Tetragonal Nb6Mo4CoRu from first principles

This crystal was derived from Ti3Mo2Co (P4/mmm) by replacing Ti by Nb, then replacing 50% of the Co by Ru in an ordered pattern.

We optimised the atoms and lattice with plane-wave r2SCAN in our DFT code, keeping the symmetry. For comparison we relaxed it with the hybrid HSE06 (our DFT code) and PBEsol (our DFT code).

Computing times, on virtual CPUs of a shared AMD EPYC server
Method | k-points | One run
r2SCAN (our DFT code) | 8×8×8 | 2 min on 2 CPUs
PBEsol (our DFT code) | 8×8×8 | 2.1 min on 1 CPU
SCAN+rVV10 (VASP) | 8×8×8 | not given
r2SCAN+rVV10 (our DFT code) | 8×8×8 | 85 s on 6 CPUs
HSE06 (our DFT code) | 8×8×8 | 2.7 min on 16 CPUs
HISS (our DFT code) | 8×8×8 | 2.3 min on 16 CPUs
One run is the wall time to compute the 12-atom cell from scratch, at fixed geometry with those k-points, plus any analysis of its bands, orbitals and charges, which differs between methods.

r2SCAN tends to overstate a metal's moments. HSE06 tends to make a metal's bands too wide and its moments too large, so a GGA is often nearer to measurement. Bulk Nb6Mo4CoRu was computed with parallel spins. At its relaxed geometry under PBEsol, the lower of two antiparallel starts ends within 15 meV per magnetic atom, so the true order is left open. That test may not hold for r2SCAN, which finds much larger moments.

data_Nb6Mo4CoRu
_symmetry_space_group_name_H-M 'I4/mmm'
_symmetry_Int_Tables_number 139
_cell_length_a 4.528
_cell_length_b 4.528
_cell_length_c 19.046
_cell_angle_alpha 90
_cell_angle_beta 90
_cell_angle_gamma 90
loop_
_atom_site_label
_atom_site_fract_x
_atom_site_fract_y
_atom_site_fract_z
Nb1 0 0.5 0.25
Nb2 0 0.5 0.0823
Ru1 0 0 0.5
Co1 0 0 0
Mo1 0 0 0.3351
Mo2 0 0 0.1641

Formation energy (eV/atom): r2SCAN gives −0.151, HSE06 gives −0.213, PBEsol gives −0.121
Spin moment per atom (μB): r2SCAN gives 0.14, HSE06 gives 0.12, PBEsol gives 0.06
Volume per atom (Å³): r2SCAN gives 16.27, HSE06 gives 16.11, PBEsol gives 15.83
Bulk modulus (GPa): PBEsol gives 227

It has no band gap in r2SCAN, and the states at the Fermi level are mainly Nb d and Mo d. It has none in HSE06 or HISS either.

At 0 K, r2SCAN finds no imaginary vibration at the zone centre. Its r2SCAN energy of mixing from Nb3Mo2Co and Nb3Mo2Ru in the P4/mmm structure is −22 meV/atom.